Relaxed structures: CuAuCdGeS3Te

Hydrostatic pressure was applied to CuAuCdGeS3Te. The atoms and the lattice relaxed at each pressure.

CuAuCdGeS3Te (P1), relaxed in HSE06:
8
Lattice="4.1467 -4.056 -0.0187 4.13 4.0386 0.0465 -3.9774 0.0519 5.5687" pbc="T T T"
Cu 4.155 2.265 0.102
S 1.975 -2.229 1.208
S 2.176 2.249 1.34
Cd 2.098 -0.055 2.607
Ge 6.089 0.033 2.631
S 4.29 -0.097 3.987
Te -0.186 0.157 4.217
Au 0.507 -2.201 5.383

CuAuCdGeS3Te (P1), relaxed in PBEsol:
8
Lattice="4.0368 -4.013 -0.0302 4.0997 4.0771 0.0273 -3.9296 0.0088 5.4367" pbc="T T T"
Au 4.388 -2.409 -0.009
S 1.961 -2.135 1.11
S 2.245 2.33 1.246
Cd 1.943 0.057 2.436
Ge 5.971 0.162 2.558
S 4.123 -0.057 3.865
Te -0.182 0.071 4.209
Cu 0.223 2.296 5.42

CuAuCdGeS3Te (P1), relaxed in r2SCAN+D3(BJ):
8
Lattice="4.1048 -4.0585 -0.0682 4.1261 4.0805 0.0319 -3.9978 0.0586 5.4253" pbc="T T T"
S 1.958 -2.151 1.102
S 2.262 2.385 1.305
Cd 1.898 0.052 2.416
Ge 6.007 0.177 2.526
S 4.145 -0.055 3.799
Te -0.237 0.09 4.193
Au 0.633 -2.448 5.32
Cu 0.163 2.329 5.408

CuAuCdGeS3Te (P1), at 1 GPa, relaxed in HSE06:
8
Lattice="4.102 -4.0303 -0.011 4.1074 4.0352 0.0491 -3.9382 0.0378 5.518" pbc="T T T"
Cu 4.143 2.278 0.089
S 1.972 -2.217 1.192
S 2.174 2.249 1.31
Cd 2.097 -0.038 2.564
Ge 6.06 0.041 2.619
S 4.262 -0.082 3.955
Te -0.16 0.152 4.186
Au 0.413 -2.215 5.413

CuAuCdGeS3Te (P1), at 1 GPa, relaxed in PBEsol:
8
Lattice="4.0079 -3.9997 -0.0388 4.0896 4.0829 0.02 -3.9213 0.0012 5.3811" pbc="T T T"
Au 4.376 -2.428 0.008
S 1.964 -2.125 1.09
S 2.26 2.351 1.229
Cd 1.888 0.077 2.378
Ge 5.931 0.186 2.523
S 4.075 -0.044 3.798
Te -0.194 0.058 4.187
Cu 0.233 2.296 5.339

CuAuCdGeS3Te (P1), at 1 GPa, relaxed in r2SCAN:
8
Lattice="4.1146 -4.0629 -0.0697 4.1309 4.0798 0.0322 -4.0058 0.062 5.4347" pbc="T T T"
S 1.957 -2.151 1.105
S 2.263 2.386 1.308
Cd 1.901 0.052 2.423
Ge 6.016 0.175 2.529
S 4.154 -0.058 3.806
Te -0.239 0.091 4.198
Au 0.644 -2.451 5.322
Cu 0.157 2.33 5.419

CuAuCdGeS3Te (P1), at 1 GPa, relaxed in r2SCAN+D3(BJ):
8
Lattice="4.0654 -4.0428 -0.068 4.1106 4.0891 0.03 -3.9725 0.0457 5.3676" pbc="T T T"
S 1.962 -2.15 1.083
S 2.266 2.394 1.287
Cd 1.868 0.06 2.364
Ge 5.967 0.191 2.503
S 4.103 -0.04 3.75
Te -0.231 0.086 4.166
Au 0.59 -2.45 5.293
Cu 0.183 2.332 5.338

CuAuCdGeS3Te (P1), at 2 GPa, relaxed in HSE06 (doubtful: two programs disagree under PBEsol):
8
Lattice="4.0738 -4.0029 -0.0095 4.0942 4.023 0.0473 -3.9185 0.028 5.4855" pbc="T T T"
Cu 4.137 2.279 0.063
S 1.963 -2.195 1.177
S 2.183 2.251 1.289
Cd 2.077 -0.018 2.536
Ge 6.034 0.057 2.604
S 4.233 -0.069 3.919
Te -0.157 0.134 4.17
Au 0.382 -2.242 5.443

CuAuCdGeS3Te (P1), at 2 GPa, relaxed in PBEsol (doubtful: two programs disagree under PBEsol):
8
Lattice="3.9867 -3.9911 -0.0469 4.0782 4.0843 0.0149 -3.9144 -0.0013 5.3291" pbc="T T T"
Au 4.37 -2.438 0.007
S 1.969 -2.119 1.072
S 2.27 2.362 1.218
Cd 1.842 0.085 2.331
Ge 5.897 0.199 2.491
S 4.034 -0.037 3.737
Te -0.203 0.052 4.165
Cu 0.238 2.301 5.273

CuAuCdGeS3Te (P1), at 2 GPa, relaxed in r2SCAN (doubtful: two programs disagree under PBEsol):
8
Lattice="4.0732 -4.047 -0.0671 4.1146 4.0893 0.0317 -3.9767 0.0479 5.3772" pbc="T T T"
S 1.962 -2.151 1.086
S 2.266 2.393 1.291
Cd 1.876 0.058 2.374
Ge 5.976 0.189 2.509
S 4.113 -0.042 3.762
Te -0.231 0.088 4.17
Au 0.599 -2.449 5.298
Cu 0.18 2.332 5.352

CuAuCdGeS3Te (P1), at 2 GPa, relaxed in r2SCAN+D3(BJ):
8
Lattice="4.0337 -4.0309 -0.0698 4.0966 4.0953 0.0274 -3.9534 0.0366 5.3162" pbc="T T T"
S 1.965 -2.15 1.066
S 2.271 2.4 1.272
Cd 1.839 0.064 2.319
Ge 5.932 0.201 2.479
S 4.065 -0.028 3.703
Te -0.228 0.085 4.142
Au 0.56 -2.449 5.259
Cu 0.197 2.337 5.276

CuAuCdGeS3Te (P1), at 4 GPa, relaxed in HSE06 (doubtful: two programs disagree under PBEsol):
8
Lattice="4.027 -3.9704 -0.0205 4.0678 4.0111 0.0404 -3.8954 0.0213 5.4036" pbc="T T T"
Au 4.325 -2.363 0.008
S 1.973 -2.151 1.136
S 2.214 2.286 1.264
Cd 1.957 0.029 2.454
Ge 5.961 0.112 2.559
S 4.135 -0.051 3.807
Te -0.192 0.094 4.162
Cu 0.247 2.304 5.418

CuAuCdGeS3Te (P1), at 4 GPa, relaxed in PBEsol (doubtful: two programs disagree under PBEsol):
8
Lattice="3.9579 -3.9841 -0.0609 4.0532 4.0815 0.0046 -3.905 0.0004 5.2301" pbc="T T T"
Au 4.368 -2.446 -0.014
S 1.984 -2.119 1.037
S 2.282 2.37 1.204
Cd 1.762 0.084 2.249
Ge 5.839 0.208 2.429
S 3.962 -0.034 3.623
Te -0.222 0.051 4.122
Cu 0.241 2.315 5.157

CuAuCdGeS3Te (P1), at 4 GPa, relaxed in r2SCAN (doubtful: two programs disagree under PBEsol):
8
Lattice="4.0173 -4.0249 -0.0721 4.0886 4.0978 0.0253 -3.945 0.0327 5.2827" pbc="T T T"
Au 4.491 -2.481 -0.05
S 1.967 -2.151 1.054
S 2.275 2.403 1.264
Cd 1.82 0.065 2.291
Ge 5.911 0.205 2.461
S 4.042 -0.022 3.67
Te -0.229 0.084 4.126
Cu 0.202 2.341 5.236

CuAuCdGeS3Te (P1), at 4 GPa, relaxed in r2SCAN+D3(BJ):
8
Lattice="3.9914 -4.0169 -0.0785 4.0711 4.0986 0.0201 -3.9316 0.0298 5.2228" pbc="T T T"
Au 4.46 -2.472 -0.051
S 1.972 -2.153 1.032
S 2.28 2.403 1.252
Cd 1.78 0.062 2.241
Ge 5.873 0.208 2.426
S 3.999 -0.013 3.607
Te -0.232 0.086 4.098
Cu 0.207 2.35 5.166
